Relaxed structures: ScIn2N3

A uniaxial stress strained ScIn2N3 along [001]. Positive strain is tensile. Indices refer to the conventional cell of the ordered crystal (Cmc21). On the hexagonal axes of the simpler crystal in which Sc and In aren't told apart, [001] is of the type <0001>. The atoms and the rest of the lattice relaxed, so that the only stress is the imposed one.

ScIn2N3 (Cmc21), relaxed in PBEsol (SIESTA):
{"group": "Cmc2_1", "cell": {"a": 10.642, "b": 6.136, "c": 5.605}, "sites": [["In", "8b", 0.1655, 0.1703, 0.4887], ["N", "4a", 0, 0.3456, 0.3629], ["N", "8b", 0.1619, 0.1694, 0.8793], ["Sc", "4a", 0, 0.3334, 0.9892]]}

ScIn2N3 (Cmc21), -1% uniaxial strain along [001], relaxed in r2SCAN (VASP):
{"group": "Cmc2_1", "cell": {"a": 10.659, "b": 6.15, "c": 5.558}, "sites": [["In", "8b", 0.1659, 0.1694, 0.4877], ["N", "4a", 0, 0.3424, 0.3666], ["N", "8b", 0.1633, 0.1682, 0.8793], ["Sc", "4a", 0, 0.3329, 0.9874]]}

ScIn2N3 (Cmc21), -1% uniaxial strain along [001], relaxed in PBE (GPAW):
{"group": "Cmc2_1", "cell": {"a": 10.701, "b": 6.169, "c": 5.597}, "sites": [["In", "8b", 0.1657, 0.1699, 0.488], ["N", "4a", 0, 0.3441, 0.365], ["N", "8b", 0.1626, 0.1689, 0.8792], ["Sc", "4a", 0, 0.3331, 0.9885]]}

ScIn2N3 (Cmc21), -1% uniaxial strain along [001], relaxed in PBEsol (SIESTA):
{"group": "Cmc2_1", "cell": {"a": 10.677, "b": 6.156, "c": 5.55}, "sites": [["In", "8b", 0.1655, 0.1705, 0.4869], ["N", "4a", 0, 0.3458, 0.3644], ["N", "8b", 0.162, 0.169, 0.8811], ["Sc", "4a", 0, 0.3331, 0.9875]]}

ScIn2N3 (Cmc21), -0.5% uniaxial strain along [001], relaxed in r2SCAN (VASP):
{"group": "Cmc2_1", "cell": {"a": 10.643, "b": 6.14, "c": 5.586}, "sites": [["In", "8b", 0.1659, 0.1694, 0.4885], ["N", "4a", 0, 0.3423, 0.3659], ["N", "8b", 0.1633, 0.1683, 0.8784], ["Sc", "4a", 0, 0.333, 0.9882]]}

ScIn2N3 (Cmc21), -0.5% uniaxial strain along [001], relaxed in PBE (GPAW):
{"group": "Cmc2_1", "cell": {"a": 10.685, "b": 6.159, "c": 5.625}, "sites": [["In", "8b", 0.1657, 0.1698, 0.4888], ["N", "4a", 0, 0.344, 0.3643], ["N", "8b", 0.1625, 0.1691, 0.8784], ["Sc", "4a", 0, 0.3333, 0.9892]]}

ScIn2N3 (Cmc21), -0.5% uniaxial strain along [001], relaxed in PBEsol (SIESTA):
{"group": "Cmc2_1", "cell": {"a": 10.659, "b": 6.146, "c": 5.578}, "sites": [["In", "8b", 0.1655, 0.1704, 0.4878], ["N", "4a", 0, 0.3457, 0.3636], ["N", "8b", 0.1619, 0.1692, 0.8802], ["Sc", "4a", 0, 0.3333, 0.9884]]}

ScIn2N3 (Cmc21), +0.5% uniaxial strain along [001], relaxed in r2SCAN (VASP):
{"group": "Cmc2_1", "cell": {"a": 10.61, "b": 6.12, "c": 5.642}, "sites": [["In", "8b", 0.1658, 0.1693, 0.4901], ["N", "4a", 0, 0.3422, 0.3646], ["N", "8b", 0.1632, 0.1686, 0.8767], ["Sc", "4a", 0, 0.3333, 0.9898]]}

ScIn2N3 (Cmc21), +0.5% uniaxial strain along [001], relaxed in PBE (GPAW):
{"group": "Cmc2_1", "cell": {"a": 10.652, "b": 6.139, "c": 5.682}, "sites": [["In", "8b", 0.1657, 0.1696, 0.4904], ["N", "4a", 0, 0.3439, 0.363], ["N", "8b", 0.1624, 0.1694, 0.8767], ["Sc", "4a", 0, 0.3336, 0.9907]]}

ScIn2N3 (Cmc21), +0.5% uniaxial strain along [001], relaxed in PBEsol (SIESTA):
{"group": "Cmc2_1", "cell": {"a": 10.625, "b": 6.125, "c": 5.634}, "sites": [["In", "8b", 0.1655, 0.1702, 0.4895], ["N", "4a", 0, 0.3455, 0.3622], ["N", "8b", 0.1618, 0.1695, 0.8784], ["Sc", "4a", 0, 0.3336, 0.99]]}

ScIn2N3 (Cmc21), +1% uniaxial strain along [001], relaxed in r2SCAN (VASP):
{"group": "Cmc2_1", "cell": {"a": 10.594, "b": 6.11, "c": 5.67}, "sites": [["In", "8b", 0.1658, 0.1692, 0.4909], ["N", "4a", 0, 0.3422, 0.3639], ["N", "8b", 0.1631, 0.1688, 0.8759], ["Sc", "4a", 0, 0.3335, 0.9905]]}

ScIn2N3 (Cmc21), +1% uniaxial strain along [001], relaxed in PBE (GPAW):
{"group": "Cmc2_1", "cell": {"a": 10.637, "b": 6.13, "c": 5.71}, "sites": [["In", "8b", 0.1657, 0.1696, 0.4911], ["N", "4a", 0, 0.3438, 0.3625], ["N", "8b", 0.1623, 0.1696, 0.8759], ["Sc", "4a", 0, 0.3338, 0.9914]]}

ScIn2N3 (Cmc21), +1% uniaxial strain along [001], relaxed in PBEsol (SIESTA):
{"group": "Cmc2_1", "cell": {"a": 10.608, "b": 6.115, "c": 5.662}, "sites": [["In", "8b", 0.1654, 0.1701, 0.4904], ["N", "4a", 0, 0.3454, 0.3615], ["N", "8b", 0.1618, 0.1697, 0.8775], ["Sc", "4a", 0, 0.3338, 0.9907]]}

ScIn2N3 (Cmc21), +1% uniaxial strain along [001], other dimensions held, relaxed in r2SCAN (VASP):
{"group": "Cmc2_1", "cell": {"a": 10.626, "b": 6.13, "c": 5.67}, "sites": [["In", "8b", 0.1658, 0.1692, 0.4905], ["N", "4a", 0, 0.3422, 0.3642], ["N", "8b", 0.1631, 0.1688, 0.8762], ["Sc", "4a", 0, 0.3334, 0.9902]]}

ScIn2N3 (Cmc21), +1% uniaxial strain along [001], other dimensions held, relaxed in PBE (GPAW):
{"group": "Cmc2_1", "cell": {"a": 10.668, "b": 6.149, "c": 5.71}, "sites": [["In", "8b", 0.1657, 0.1695, 0.4908], ["N", "4a", 0, 0.3439, 0.3627], ["N", "8b", 0.1623, 0.1696, 0.8763], ["Sc", "4a", 0, 0.3338, 0.9911]]}

ScIn2N3 (Cmc21), +1% uniaxial strain along [001], other dimensions held, relaxed in PBEsol (SIESTA):
{"group": "Cmc2_1", "cell": {"a": 10.642, "b": 6.135, "c": 5.662}, "sites": [["In", "8b", 0.1654, 0.1701, 0.49], ["N", "4a", 0, 0.3455, 0.3618], ["N", "8b", 0.1618, 0.1697, 0.8779], ["Sc", "4a", 0, 0.3337, 0.9904]]}
